Relaxed structures: GeSi2

One point defect at a time was put into GeSi2: Si vacancy (next to 1 Ge and 3 Si); Si interstitial; F interstitial. The perfect cell has 24 atoms. Its lattice was held, and the atoms relaxed.

A neutral Si vacancy (next to 1 Ge and 3 Si) in GeSi2 (P-3m1), 24-atom cell, spin-polarized, relaxed in PBEsol (GPAW):
{"group": "P3m1", "cell": {"a": 7.805, "c": 9.553}, "sites": [["Ge", "1a", 0, 0, 0.2665], ["Ge", "1c", "2/3", "1/3", 0.9464], ["Ge", "3d", 0.0083, 0.5041, 0.0282], ["Ge", "3d", 0.1427, 0.2853, 0.9564], ["Si", "1b", "1/3", "2/3", 0.3697], ["Si", "1b", "1/3", "2/3", 0.624], ["Si", "1c", "2/3", "1/3", 0.6876], ["Si", "3d", 0.001, 0.5005, 0.2832], ["Si", "3d", 0.1645, 0.329, 0.6988], ["Si", "3d", 0.3297, 0.1648, 0.6103], ["Si", "3d", 0.3355, 0.1677, 0.3592]]}

A neutral Si interstitial in GeSi2 (P-3m1), 24-atom cell, relaxed in PBEsol (GPAW):
{"group": "P3m1", "cell": {"a": 7.805, "c": 9.553}, "sites": [["Ge", "1a", 0, 0, 0.0545], ["Ge", "1c", "2/3", "1/3", 0.9738], ["Ge", "3d", 0.0061, 0.5031, 0.0484], ["Ge", "3d", 0.1644, 0.3289, 0.9558], ["Si", "1a", 0, 0, 0.3124], ["Si", "1a", 0, 0, 0.5917], ["Si", "1b", "1/3", "2/3", 0.3788], ["Si", "1b", "1/3", "2/3", 0.623], ["Si", "1c", "2/3", "1/3", 0.7267], ["Si", "3d", 0.0028, 0.5014, 0.2993], ["Si", "3d", 0.1683, 0.3367, 0.7053], ["Si", "3d", 0.34, 0.17, 0.3782], ["Si", "3d", 0.354, 0.177, 0.6269]]}

A neutral F interstitial in GeSi2 (P-3m1), 24-atom cell, relaxed in PBEsol (GPAW):
25
Lattice="3.9027 -6.7597 0 3.9027 6.7597 0 0 0 9.5532" pbc="T T T"
Ge 3.91 -2.272 0.463
Ge 2.008 1.136 0.512
Ge 5.924 1.123 0.49
Ge 3.954 4.534 0.49
Si 3.901 -2.277 2.848
Si 1.971 1.115 2.902
Si 5.892 1.12 2.874
Si 3.935 4.509 2.874
Si 0.016 -0.013 3.649
Si 3.94 -0.029 3.59
Si 1.964 3.393 3.59
Si 5.859 3.36 3.667
Si 5.827 -3.321 5.925
Si 3.96 -0.087 5.925
Si 0.042 0.002 5.992
Si 5.721 3.28 6.023
Si 3.863 -4.48 6.684
Si 1.975 -1.208 6.684
Si 5.904 -1.12 6.711
Si 3.684 2.104 6.79
F 2.167 1.228 7.432
Ge 3.957 -4.513 9.093
Ge 1.992 -1.11 9.093
Ge 5.88 -1.135 9.12
Ge 3.995 2.284 9.169
